Relaxed structures: Fe2Co3Ni3

Biaxial strain was applied to Fe2Co3Ni3 in the (001) plane. Positive strain is tensile. The atoms and the rest of the lattice relaxed, so that the only stress is the imposed one.

Fe2Co3Ni3 (Pmmm), +1.5% biaxial strain in the (001) plane, spin-polarized, relaxed in PBEsol (VASP):
{"group": "Pmmm", "cell": {"a": 3.527, "b": 3.563, "c": 6.791}, "sites": [["Co", "1b", 0.5, 0, 0], ["Co", "1d", 0.5, 0, 0.5], ["Co", "1g", 0, 0.5, 0.5], ["Fe", "2q", 0, 0, 0.2515], ["Ni", "1e", 0, 0.5, 0], ["Ni", "2t", 0.5, 0.5, 0.2482]]}

Fe2Co3Ni3 (Pmmm), +3% biaxial strain in the (001) plane, spin-polarized, relaxed in PBEsol (VASP):
{"group": "Pmmm", "cell": {"a": 3.579, "b": 3.615, "c": 6.649}, "sites": [["Co", "1b", 0.5, 0, 0], ["Co", "1d", 0.5, 0, 0.5], ["Co", "1g", 0, 0.5, 0.5], ["Fe", "2q", 0, 0, 0.2518], ["Ni", "1e", 0, 0.5, 0], ["Ni", "2t", 0.5, 0.5, 0.2485]]}

Fe2Co3Ni3 (Pmmm), +4.5% biaxial strain in the (001) plane, spin-polarized, relaxed in PBEsol (VASP):
{"group": "Pmmm", "cell": {"a": 3.631, "b": 3.668, "c": 6.5}, "sites": [["Co", "1b", 0.5, 0, 0], ["Co", "1d", 0.5, 0, 0.5], ["Co", "1g", 0, 0.5, 0.5], ["Fe", "2q", 0, 0, 0.2522], ["Ni", "1e", 0, 0.5, 0], ["Ni", "2t", 0.5, 0.5, 0.249]]}

Fe2Co3Ni3 (Pmmm), +4.5% biaxial strain in the (001) plane, other dimensions held, spin-polarized, relaxed in PBEsol (VASP):
{"group": "Pmmm", "cell": {"a": 3.631, "b": 3.668, "c": 6.927}, "sites": [["Co", "1b", 0.5, 0, 0], ["Co", "1d", 0.5, 0, 0.5], ["Co", "1g", 0, 0.5, 0.5], ["Fe", "2q", 0, 0, 0.2518], ["Ni", "1e", 0, 0.5, 0], ["Ni", "2t", 0.5, 0.5, 0.248]]}
